Relaxed structures: KCaCO3F

One point defect at a time was put into KCaCO3F: O vacancy; Ca vacancy. The perfect cell has 28 atoms. Its lattice was held, and the atoms relaxed.

KCaCO3F (P-6m2), relaxed in r2SCAN (VASP):
{"group": "P-6m2", "cell": {"a": 5.086, "c": 4.468}, "sites": [["C", "1e", "2/3", "1/3", 0], ["Ca", "1c", "1/3", "2/3", 0], ["F", "1d", "1/3", "2/3", 0.5], ["K", "1b", 0, 0, 0.5], ["O", "3j", 0.3737, 0.1869, 0]]}

A neutral O vacancy in KCaCO3F (P-6m2), 28-atom cell, relaxed in r2SCAN (VASP):
27
Lattice="-5.086 0 -4.4683 5.086 0 -4.4683 0 -8.8093 -4.4683" pbc="T T T"
O -1.426 -8.02 -11.171
O 1.448 -7.83 -11.171
Ca -0.014 -5.917 -11.171
K 0 -8.798 -8.937
F 0 -5.841 -8.937
K -2.543 -4.448 -8.943
K 2.543 -4.448 -8.93
O 1.426 -8.02 -6.702
O -1.448 -7.83 -6.702
C 2.543 -7.376 -6.702
C -2.543 -7.116 -6.702
O 2.543 -6.086 -6.702
Ca 0.014 -5.917 -6.702
O -3.97 -3.63 -6.702
O -1.116 -3.63 -6.702
O 1.123 -3.599 -6.702
O 3.963 -3.599 -6.702
C 0 -2.971 -6.702
O -0.018 -1.678 -6.702
Ca -2.543 -1.502 -6.702
Ca 2.543 -1.43 -6.702
K 0 -8.798 -4.468
F 0 -5.841 -4.468
F -2.543 -1.486 -4.464
F 2.543 -1.486 -4.472
C 0 -2.971 -2.234
O 0.018 -1.678 -2.234

A neutral O vacancy in KCaCO3F (P-6m2), 28-atom cell, relaxed in PBE (VASP):
27
Lattice="-5.1649 0 -4.5087 5.1649 0 -4.5087 0 -8.9459 -4.5087" pbc="T T T"
O -1.458 -8.141 -11.272
O 1.48 -7.918 -11.272
Ca -0.016 -6.012 -11.272
K 0 -8.933 -9.017
F 0 -5.939 -9.017
K -2.582 -4.535 -9.014
K 2.582 -4.535 -9.021
O 1.458 -8.141 -6.763
O -1.48 -7.918 -6.763
C 2.582 -7.493 -6.763
C -2.582 -7.207 -6.763
O 2.582 -6.194 -6.763
Ca 0.016 -6.012 -6.763
O -4.045 -3.684 -6.763
O -1.12 -3.684 -6.763
O 1.133 -3.645 -6.763
O 4.032 -3.645 -6.763
C 0 -3.017 -6.763
O -0.022 -1.716 -6.763
Ca -2.582 -1.525 -6.763
Ca 2.582 -1.485 -6.763
K 0 -8.933 -4.509
F 0 -5.939 -4.509
F -2.582 -1.506 -4.503
F 2.582 -1.506 -4.514
C 0 -3.017 -2.254
O 0.022 -1.716 -2.254

A neutral Ca vacancy in KCaCO3F (P-6m2), 28-atom cell, relaxed in r2SCAN (VASP):
27
Lattice="-5.086 0 -4.4683 5.086 0 -4.4683 0 -8.8093 -4.4683" pbc="T T T"
O -1.557 -8.084 -11.171
O 1.557 -8.084 -11.171
K 0 -8.537 -9.046
K -2.543 -4.624 -8.937
K 2.543 -4.624 -8.937
F 0 -5.898 -8.832
O -1.336 -8.054 -6.702
O 1.336 -8.054 -6.702
C -2.454 -7.407 -6.702
C 2.454 -7.407 -6.702
O -2.419 -6.14 -6.702
O 2.419 -6.14 -6.702
Ca 0 -5.75 -6.702
O -3.962 -3.468 -6.702
O -1.118 -3.548 -6.702
O 1.118 -3.548 -6.702
O 3.962 -3.468 -6.702
C 0 -2.907 -6.702
O 0 -1.618 -6.702
Ca -2.489 -1.528 -6.702
Ca 2.489 -1.528 -6.702
F 0 -5.898 -4.573
F -2.543 -1.418 -4.468
F 2.543 -1.418 -4.468
K 0 -8.537 -4.359
C 0 -2.876 -2.234
O 0 -1.579 -2.234

A neutral Ca vacancy in KCaCO3F (P-6m2), 28-atom cell, relaxed in PBE (VASP):
27
Lattice="-5.1649 0 -4.5087 5.1649 0 -4.5087 0 -8.9459 -4.5087" pbc="T T T"
O -1.609 -8.216 -11.272
O 1.609 -8.216 -11.272
K 0 -8.634 -9.143
K -2.582 -4.712 -9.017
K 2.582 -4.712 -9.017
F 0 -5.987 -8.895
O -1.351 -8.191 -6.763
O 1.351 -8.191 -6.763
C -2.471 -7.535 -6.763
C 2.471 -7.535 -6.763
O -2.434 -6.26 -6.763
O 2.434 -6.26 -6.763
Ca 0 -5.812 -6.763
O -1.125 -3.588 -6.763
O 1.125 -3.588 -6.763
O -4.034 -3.5 -6.763
O 4.034 -3.5 -6.763
C 0 -2.942 -6.763
Ca -2.52 -1.559 -6.763
O 0 -1.646 -6.763
Ca 2.52 -1.559 -6.763
F 0 -5.987 -4.631
F -2.582 -1.461 -4.509
F 2.582 -1.461 -4.509
K 0 -8.634 -4.383
C 0 -2.904 -2.254
O 0 -1.601 -2.254
